Relaxed structures: Hf3Zr3C2N4

One point defect at a time was put into Hf3Zr3C2N4: C vacancy (next to 6 Zr); Zr vacancy (site 1 of 3); Zr vacancy (site 3 of 3). The perfect cell has 36 atoms. Its lattice was held, and the atoms relaxed.

Hf3Zr3C2N4 (P3m1), relaxed in r2SCAN:
{"group": "P3m1", "cell": {"a": 3.251, "c": 15.948}, "sites": [["C", "1c", "2/3", "1/3", 0.4176], ["C", "1c", "2/3", "1/3", 0.9158], ["Hf", "1a", 0, 0, 0.4981], ["Hf", "1b", "1/3", "2/3", 0.3358], ["Hf", "1c", "2/3", "1/3", 0.6653], ["N", "1a", 0, 0, 0.2514], ["N", "1a", 0, 0, 0.7423], ["N", "1b", "1/3", "2/3", 0.0875], ["N", "1b", "1/3", "2/3", 0.5853], ["Zr", "1a", 0, 0, 0.9992], ["Zr", "1b", "1/3", "2/3", 0.8336], ["Zr", "1c", "2/3", "1/3", 0.168]]}

Hf3Zr3C2N4 (P3m1), relaxed in PBEsol:
{"group": "P3m1", "cell": {"a": 3.229, "c": 15.83}, "sites": [["C", "1c", "2/3", "1/3", 0.4175], ["C", "1c", "2/3", "1/3", 0.9159], ["Hf", "1a", 0, 0, 0.4986], ["Hf", "1b", "1/3", "2/3", 0.3353], ["Hf", "1c", "2/3", "1/3", 0.6655], ["N", "1a", 0, 0, 0.2513], ["N", "1a", 0, 0, 0.7436], ["N", "1b", "1/3", "2/3", 0.0868], ["N", "1b", "1/3", "2/3", 0.585], ["Zr", "1a", 0, 0, 0.9997], ["Zr", "1b", "1/3", "2/3", 0.8331], ["Zr", "1c", "2/3", "1/3", 0.1679]]}

A neutral C vacancy (next to 6 Zr) in Hf3Zr3C2N4 (P3m1), 36-atom cell, relaxed in r2SCAN:
{"group": "P31m", "cell": {"a": 5.63, "c": 15.948}, "sites": [["C", "1a", 0, 0, 0.4177], ["C", "2b", "1/3", "2/3", 0.4176], ["C", "2b", "1/3", "2/3", 0.9161], ["Hf", "1a", 0, 0, 0.6679], ["Hf", "2b", "1/3", "2/3", 0.6649], ["Hf", "3c", 0, 0.3329, 0.3361], ["Hf", "3c", 0, 0.6671, 0.4978], ["N", "3c", 0, 0.3315, 0.5855], ["N", "3c", 0, 0.3343, 0.0866], ["N", "3c", 0, 0.6647, 0.7428], ["N", "3c", 0, 0.6687, 0.2514], ["Zr", "1a", 0, 0, 0.1657], ["Zr", "2b", "1/3", "2/3", 0.1686], ["Zr", "3c", 0, 0.3476, 0.8302], ["Zr", "3c", 0, 0.6511, 0.0024]]}

A neutral C vacancy (next to 6 Zr) in Hf3Zr3C2N4 (P3m1), 36-atom cell, relaxed in PBEsol:
{"group": "P31m", "cell": {"a": 5.593, "c": 15.83}, "sites": [["C", "1a", 0, 0, 0.4176], ["C", "2b", "1/3", "2/3", 0.4175], ["C", "2b", "1/3", "2/3", 0.9161], ["Hf", "1a", 0, 0, 0.6678], ["Hf", "2b", "1/3", "2/3", 0.6648], ["Hf", "3c", 0, 0.3329, 0.3355], ["Hf", "3c", 0, 0.6672, 0.4984], ["N", "3c", 0, 0.3315, 0.5851], ["N", "3c", 0, 0.334, 0.0857], ["N", "3c", 0, 0.6653, 0.7444], ["N", "3c", 0, 0.6686, 0.2512], ["Zr", "1a", 0, 0, 0.1657], ["Zr", "2b", "1/3", "2/3", 0.1686], ["Zr", "3c", 0, 0.3484, 0.8298], ["Zr", "3c", 0, 0.6509, 0.0028]]}

A neutral Zr vacancy (site 1 of 3) in Hf3Zr3C2N4 (P3m1), 36-atom cell, relaxed in r2SCAN:
{"group": "P31m", "cell": {"a": 5.63, "c": 15.948}, "sites": [["C", "3c", 0, 0.3324, 0.4171], ["C", "3c", 0, 0.3481, 0.9134], ["Hf", "1a", 0, 0, 0.4974], ["Hf", "2b", "1/3", "2/3", 0.498], ["Hf", "3c", 0, 0.3323, 0.6658], ["Hf", "3c", 0, 0.6667, 0.336], ["N", "1a", 0, 0, 0.2511], ["N", "1a", 0, 0, 0.7433], ["N", "2b", "1/3", "2/3", 0.2503], ["N", "2b", "1/3", "2/3", 0.7416], ["N", "3c", 0, 0.6508, 0.0934], ["N", "3c", 0, 0.6681, 0.5856], ["Zr", "2b", "1/3", "2/3", 0.997], ["Zr", "3c", 0, 0.3248, 0.1642], ["Zr", "3c", 0, 0.6755, 0.836]]}

A neutral Zr vacancy (site 1 of 3) in Hf3Zr3C2N4 (P3m1), 36-atom cell, relaxed in PBEsol:
{"group": "P31m", "cell": {"a": 5.593, "c": 15.83}, "sites": [["C", "3c", 0, 0.3325, 0.417], ["C", "3c", 0, 0.3462, 0.9139], ["Hf", "1a", 0, 0, 0.4981], ["Hf", "2b", "1/3", "2/3", 0.4986], ["Hf", "3c", 0, 0.3325, 0.6659], ["Hf", "3c", 0, 0.6668, 0.3352], ["N", "1a", 0, 0, 0.2511], ["N", "1a", 0, 0, 0.7447], ["N", "2b", "1/3", "2/3", 0.25], ["N", "2b", "1/3", "2/3", 0.7431], ["N", "3c", 0, 0.652, 0.092], ["N", "3c", 0, 0.6679, 0.5853], ["Zr", "2b", "1/3", "2/3", 0.998], ["Zr", "3c", 0, 0.3247, 0.1642], ["Zr", "3c", 0, 0.6741, 0.8355]]}

A neutral Zr vacancy (site 3 of 3) in Hf3Zr3C2N4 (P3m1), 36-atom cell, relaxed in r2SCAN:
{"group": "P31m", "cell": {"a": 5.63, "c": 15.948}, "sites": [["C", "3c", 0, 0.6509, 0.918], ["C", "3c", 0, 0.6676, 0.4176], ["Hf", "1a", 0, 0, 0.3368], ["Hf", "2b", "1/3", "2/3", 0.3355], ["Hf", "3c", 0, 0.3343, 0.4978], ["Hf", "3c", 0, 0.674, 0.669], ["N", "1a", 0, 0, 0.0856], ["N", "1a", 0, 0, 0.5852], ["N", "2b", "1/3", "2/3", 0.0886], ["N", "2b", "1/3", "2/3", 0.5849], ["N", "3c", 0, 0.3317, 0.2511], ["N", "3c", 0, 0.3482, 0.7365], ["Zr", "2b", "1/3", "2/3", 0.8375], ["Zr", "3c", 0, 0.3252, 0.9981], ["Zr", "3c", 0, 0.6698, 0.1673]]}

A neutral Zr vacancy (site 3 of 3) in Hf3Zr3C2N4 (P3m1), 36-atom cell, relaxed in PBEsol:
{"group": "P31m", "cell": {"a": 5.593, "c": 15.83}, "sites": [["C", "3c", 0, 0.653, 0.9178], ["C", "3c", 0, 0.6675, 0.4176], ["Hf", "1a", 0, 0, 0.3361], ["Hf", "2b", "1/3", "2/3", 0.3351], ["Hf", "3c", 0, 0.3339, 0.4986], ["Hf", "3c", 0, 0.6743, 0.6691], ["N", "1a", 0, 0, 0.085], ["N", "1a", 0, 0, 0.5848], ["N", "2b", "1/3", "2/3", 0.0877], ["N", "2b", "1/3", "2/3", 0.5851], ["N", "3c", 0, 0.3319, 0.2509], ["N", "3c", 0, 0.3471, 0.7384], ["Zr", "2b", "1/3", "2/3", 0.836], ["Zr", "3c", 0, 0.3264, 0.9982], ["Zr", "3c", 0, 0.6689, 0.1672]]}
